Relaxed structures: IrRhNi2Al4

Films of IrRhNi2Al4 with (11-20) faces were cut to different thicknesses. Each has the bulk's composition, and bare surfaces. Indices refer to the conventional cell of the ordered crystal (R-3m). On the cubic axes of the simpler crystal in which Rh and Ir aren't told apart, (11-20) is of the type {110}. The in-plane lattice was held at the bulk's, and all atoms relaxed.

IrRhNi2Al4 (R-3m), relaxed in r2SCAN+rVV10:
{"group": "R-3m", "cell": {"a": 4.147, "c": 20.313}, "sites": [["Al", "6c", 0, 0, 0.1246], ["Al", "6c", 0, 0, 0.3746], ["Ir", "3b", 0, 0, 0.5], ["Ni", "6c", 0, 0, 0.2495], ["Rh", "3a", 0, 0, 0]]}

The (11-20) surface of IrRhNi2Al4 (R-3m), 4.2 Å film, relaxed in r2SCAN:
16
Lattice="7.1978 0 0 -2.3998 6.7869 0 0 0 15.0758" pbc="T T F"
Al 6.02 0.83 6.483
Al 3.58 2.555 6.47
Rh -1.2 3.393 6.523
Al 1.218 4.232 6.47
Al -1.222 5.957 6.483
Ir 3.599 0 6.551
Ni 1.197 1.688 6.614
Ni 3.601 5.098 6.614
Ni 4.801 1.705 8.461
Ir 2.399 3.393 8.525
Ni -0.003 5.082 8.461
Rh 0 0 8.553
Al 2.418 0.838 8.606
Al -0.022 2.563 8.593
Al 4.82 4.224 8.593
Al 2.38 5.948 8.606

The (11-20) surface of IrRhNi2Al4 (R-3m), 4.2 Å film, relaxed in PBEsol:
16
Lattice="7.19 0 0 -2.3972 6.7794 0 0 0 15.0758" pbc="T T F"
Al 3.583 2.55 6.44
Al 1.21 4.23 6.44
Al 6.009 0.835 6.454
Al -1.216 5.944 6.454
Ir 3.595 0 6.579
Ni 1.198 1.686 6.626
Rh -1.199 3.39 6.554
Ni 3.595 5.094 6.626
Ni 4.794 1.704 8.45
Ni -0.001 5.075 8.45
Rh 0 0 8.522
Ir 2.396 3.39 8.497
Al 2.409 0.84 8.636
Al -0.017 2.555 8.621
Al 4.81 4.225 8.621
Al 2.384 5.94 8.636

The (11-20) surface of IrRhNi2Al4 (R-3m), 4.2 Å film, relaxed in r2SCAN+rVV10:
16
Lattice="7.182 -0.0001 0 -2.3947 6.7723 0 0 0 15.0758" pbc="T T F"
Al 6.007 0.829 6.47
Al 3.572 2.55 6.456
Rh -1.197 3.386 6.534
Al 1.215 4.222 6.456
Al -1.219 5.943 6.47
Ir 3.591 0 6.561
Ni 1.195 1.685 6.622
Ni 3.593 5.087 6.622
Rh 0 0 8.542
Ni 4.79 1.701 8.454
Ir 2.394 3.386 8.515
Ni -0.003 5.071 8.454
Al 2.413 0.836 8.62
Al -0.022 2.557 8.606
Al 4.809 4.215 8.606
Al 2.375 5.936 8.62

The (11-20) surface of IrRhNi2Al4 (R-3m), 6.2 Å film, relaxed in r2SCAN:
24
Lattice="7.1978 0 0 -2.3998 6.7869 0 0 0 17.1517" pbc="T T F"
Al 6.01 0.838 6.407
Al 3.592 2.549 6.416
Al 1.206 4.238 6.416
Al -1.213 5.948 6.407
Ir 3.599 0 6.57
Ni 1.204 1.692 6.648
Rh -1.2 3.393 6.584
Ni 3.594 5.095 6.648
Rh 0 0 8.576
Al 2.422 0.829 8.576
Ni 4.806 1.706 8.576
Al -0.02 2.555 8.576
Ir 2.399 3.393 8.576
Al 4.818 4.232 8.576
Ni -0.008 5.081 8.576
Al 2.376 5.958 8.576
Ni 1.204 1.692 10.504
Ni 3.594 5.095 10.504
Ir 3.599 0 10.582
Rh -1.2 3.393 10.567
Al 6.01 0.838 10.745
Al 3.592 2.549 10.735
Al 1.206 4.238 10.735
Al -1.213 5.948 10.745

The (11-20) surface of IrRhNi2Al4 (R-3m), 6.2 Å film, relaxed in PBEsol:
24
Lattice="7.19 0 0 -2.3972 6.7794 0 0 0 17.1517" pbc="T T F"
Al 6.004 0.84 6.405
Al 3.59 2.548 6.413
Al 1.203 4.232 6.413
Al -1.212 5.939 6.405
Ir 3.595 0 6.571
Rh -1.199 3.39 6.588
Ni 1.205 1.689 6.652
Ni 3.588 5.09 6.652
Rh 0 0 8.576
Al 2.419 0.826 8.576
Ni 4.799 1.705 8.576
Al -0.02 2.55 8.576
Ir 2.396 3.39 8.576
Al 4.813 4.229 8.576
Ni -0.006 5.075 8.576
Al 2.374 5.953 8.576
Ni 1.205 1.689 10.499
Ni 3.588 5.09 10.499
Ir 3.595 0 10.581
Rh -1.199 3.39 10.564
Al 6.004 0.84 10.746
Al 3.59 2.548 10.739
Al 1.203 4.232 10.739
Al -1.212 5.939 10.746

The (11-20) surface of IrRhNi2Al4 (R-3m), 6.2 Å film, relaxed in r2SCAN+rVV10:
24
Lattice="7.182 -0.0001 0 -2.3947 6.7723 0 0 0 17.1517" pbc="T T F"
Al 5.998 0.837 6.404
Al 3.583 2.545 6.413
Al 1.204 4.227 6.413
Al -1.211 5.935 6.404
Ir 3.591 0 6.574
Rh -1.197 3.386 6.588
Ni 1.202 1.688 6.651
Ni 3.586 5.084 6.651
Rh 0 0 8.576
Al 2.416 0.827 8.576
Ni 4.794 1.702 8.576
Al -0.02 2.549 8.576
Ir 2.394 3.386 8.576
Al 4.808 4.223 8.576
Ni -0.006 5.071 8.576
Al 2.371 5.945 8.576
Ni 1.202 1.688 10.5
Ni 3.586 5.084 10.5
Ir 3.591 0 10.578
Rh -1.197 3.386 10.564
Al 5.998 0.837 10.748
Al 3.583 2.545 10.739
Al 1.204 4.227 10.739
Al -1.211 5.935 10.748

The (11-20) surface of IrRhNi2Al4 (R-3m), 8.3 Å film, relaxed in r2SCAN:
32
Lattice="7.1978 0 0 -2.3998 6.7869 0 0 0 19.2275" pbc="T T F"
Al 6.007 0.841 6.398
Al 3.596 2.546 6.404
Al 1.202 4.24 6.404
Al -1.209 5.946 6.398
Ir 3.599 0 6.571
Ni 1.203 1.692 6.638
Rh -1.2 3.393 6.58
Ni 3.595 5.095 6.638
Rh 0 0 8.609
Al 2.412 0.834 8.561
Ni 4.798 1.702 8.624
Al -0.016 2.55 8.554
Ir 2.399 3.393 8.596
Al 4.814 4.237 8.554
Ni 0 5.084 8.624
Al 2.386 5.953 8.561
Ir 3.599 0 10.631
Ni 1.2 1.691 10.604
Rh -1.2 3.393 10.618
Ni 3.598 5.096 10.604
Al 6.014 0.843 10.674
Al 3.586 2.559 10.667
Al 1.212 4.227 10.667
Al -1.216 5.944 10.674
Rh 0 0 12.647
Ni 4.795 1.702 12.59
Ni 0.003 5.085 12.59
Ir 2.399 3.393 12.657
Al 2.402 0.847 12.824
Al -0.009 2.552 12.83
Al 4.807 4.235 12.83
Al 2.396 5.94 12.824

The (11-20) surface of IrRhNi2Al4 (R-3m), 8.3 Å film, relaxed in PBEsol:
32
Lattice="7.19 0 0 -2.3972 6.7794 0 0 0 19.2275" pbc="T T F"
Al 6.001 0.842 6.396
Al 3.595 2.544 6.399
Al 1.198 4.235 6.399
Al -1.208 5.937 6.396
Ir 3.595 0 6.576
Ni 1.203 1.689 6.645
Rh -1.199 3.39 6.587
Ni 3.59 5.09 6.645
Rh 0 0 8.605
Al 2.409 0.832 8.567
Ni 4.792 1.701 8.624
Al -0.017 2.547 8.561
Ir 2.396 3.39 8.591
Al 4.81 4.233 8.561
Ni 0.001 5.078 8.624
Al 2.383 5.948 8.567
Ir 3.595 0 10.636
Ni 1.2 1.688 10.603
Rh -1.199 3.39 10.623
Ni 3.593 5.091 10.603
Al 6.008 0.843 10.666
Al 3.582 2.558 10.66
Al 1.211 4.222 10.66
Al -1.215 5.937 10.666
Rh 0 0 12.64
Ni 4.788 1.701 12.582
Ni 0.005 5.079 12.582
Ir 2.396 3.39 12.651
Al 2.396 0.845 12.828
Al -0.009 2.547 12.832
Al 4.802 4.232 12.832
Al 2.396 5.934 12.828

The (11-20) surface of IrRhNi2Al4 (R-3m), 8.3 Å film, relaxed in r2SCAN+rVV10:
32
Lattice="7.182 -0.0001 0 -2.3947 6.7723 0 0 0 19.2275" pbc="T T F"
Al 5.995 0.839 6.395
Al 3.587 2.542 6.401
Al 1.2 4.23 6.401
Al -1.207 5.933 6.395
Ir 3.591 0 6.578
Ni 1.201 1.688 6.644
Rh -1.197 3.386 6.587
Ni 3.587 5.084 6.644
Rh 0 0 8.609
Al 2.406 0.832 8.565
Ni 4.787 1.699 8.624
Al -0.016 2.544 8.558
Ir 2.394 3.386 8.596
Al 4.804 4.228 8.558
Ni 0.001 5.074 8.624
Al 2.381 5.94 8.565
Ir 3.591 0 10.631
Ni 1.198 1.687 10.604
Rh -1.197 3.386 10.618
Ni 3.589 5.085 10.604
Al 6.001 0.842 10.67
Al 3.578 2.554 10.663
Al 1.209 4.218 10.663
Al -1.213 5.931 10.67
Rh 0 0 12.64
Ni 4.784 1.698 12.583
Ir 2.394 3.386 12.65
Ni 0.003 5.074 12.583
Al 2.397 0.844 12.827
Al -0.01 2.547 12.832
Al 4.798 4.225 12.832
Al 2.39 5.928 12.827

The (11-20) surface of IrRhNi2Al4 (R-3m), 10.4 Å film, relaxed in r2SCAN:
40
Lattice="7.1978 0 0 -2.3998 6.7869 0 0 0 21.3033" pbc="T T F"
Al 6.007 0.842 6.392
Al 3.596 2.547 6.401
Al 1.202 4.24 6.401
Al -1.209 5.945 6.392
Ir 3.599 0 6.574
Ni 1.204 1.692 6.644
Rh -1.2 3.393 6.588
Ni 3.594 5.095 6.644
Rh 0 0 8.624
Al 2.41 0.836 8.558
Ni 4.798 1.702 8.624
Al -0.013 2.55 8.556
Ir 2.399 3.393 8.61
Al 4.811 4.237 8.556
Ni 0 5.085 8.624
Al 2.388 5.951 8.558
Ir 3.599 0 10.652
Al 6.003 0.853 10.652
Ni 1.209 1.697 10.652
Al 3.602 2.55 10.652
Rh -1.2 3.393 10.652
Al 1.195 4.236 10.652
Ni 3.589 5.09 10.652
Al -1.205 5.934 10.652
Rh 0 0 12.679
Al 2.41 0.836 12.746
Ni 4.798 1.702 12.679
Al -0.013 2.55 12.747
Ir 2.399 3.393 12.694
Al 4.811 4.237 12.747
Ni 0 5.085 12.679
Al 2.388 5.951 12.746
Ir 3.599 0 14.729
Ni 1.204 1.692 14.66
Rh -1.2 3.393 14.715
Ni 3.594 5.095 14.66
Al 6.007 0.842 14.912
Al 3.596 2.547 14.902
Al 1.202 4.24 14.902
Al -1.209 5.945 14.912

The (11-20) surface of IrRhNi2Al4 (R-3m), 10.4 Å film, relaxed in PBEsol:
40
Lattice="7.19 0 0 -2.3972 6.7794 0 0 0 21.3033" pbc="T T F"
Al 6 0.843 6.391
Al 3.595 2.545 6.398
Al 1.198 4.235 6.398
Al -1.207 5.936 6.391
Ir 3.595 0 6.581
Rh -1.199 3.39 6.597
Ni 1.204 1.69 6.651
Ni 3.589 5.09 6.651
Rh 0 0 8.621
Al 2.406 0.835 8.564
Ni 4.792 1.701 8.626
Al -0.014 2.545 8.564
Ir 2.396 3.39 8.607
Al 4.806 4.234 8.564
Ni 0.001 5.078 8.626
Al 2.387 5.945 8.564
Ir 3.595 0 10.652
Al 5.999 0.852 10.652
Ni 1.208 1.694 10.652
Al 3.598 2.549 10.652
Rh -1.199 3.39 10.652
Al 1.195 4.23 10.652
Ni 3.585 5.086 10.652
Al -1.206 5.928 10.652
Rh 0 0 12.683
Al 2.406 0.835 12.739
Ni 4.792 1.701 12.678
Al -0.014 2.545 12.739
Ir 2.396 3.39 12.696
Al 4.806 4.234 12.739
Ni 0.001 5.078 12.678
Al 2.387 5.945 12.739
Ir 3.595 0 14.722
Ni 1.204 1.69 14.652
Rh -1.199 3.39 14.706
Ni 3.589 5.09 14.652
Al 6 0.843 14.912
Al 3.595 2.545 14.905
Al 1.198 4.235 14.905
Al -1.207 5.936 14.912

The (11-20) surface of IrRhNi2Al4 (R-3m), 10.4 Å film, relaxed in r2SCAN+rVV10:
40
Lattice="7.182 -0.0001 0 -2.3947 6.7723 0 0 0 21.3033" pbc="T T F"
Al 5.995 0.84 6.392
Al 3.587 2.543 6.401
Al 1.2 4.23 6.401
Al -1.207 5.932 6.392
Ir 3.591 0 6.583
Rh -1.197 3.386 6.597
Ni 1.201 1.688 6.652
Ni 3.586 5.084 6.652
Rh 0 0 8.626
Al 2.404 0.834 8.563
Ni 4.787 1.698 8.627
Al -0.014 2.544 8.562
Ir 2.394 3.386 8.612
Al 4.801 4.228 8.562
Ni 0 5.074 8.627
Al 2.383 5.938 8.563
Ir 3.591 0 10.652
Al 5.991 0.851 10.652
Ni 1.206 1.693 10.652
Al 3.595 2.545 10.652
Rh -1.197 3.386 10.652
Al 1.193 4.227 10.652
Ni 3.581 5.079 10.652
Al -1.203 5.921 10.652
Rh 0 0 12.677
Al 2.404 0.834 12.74
Ni 4.787 1.698 12.677
Al -0.014 2.544 12.742
Ir 2.394 3.386 12.691
Al 4.801 4.228 12.742
Ni 0 5.074 12.677
Al 2.383 5.938 12.74
Ir 3.591 0 14.72
Ni 1.201 1.688 14.651
Rh -1.197 3.386 14.707
Ni 3.586 5.084 14.651
Al 5.995 0.84 14.911
Al 3.587 2.543 14.903
Al 1.2 4.23 14.903
Al -1.207 5.932 14.911
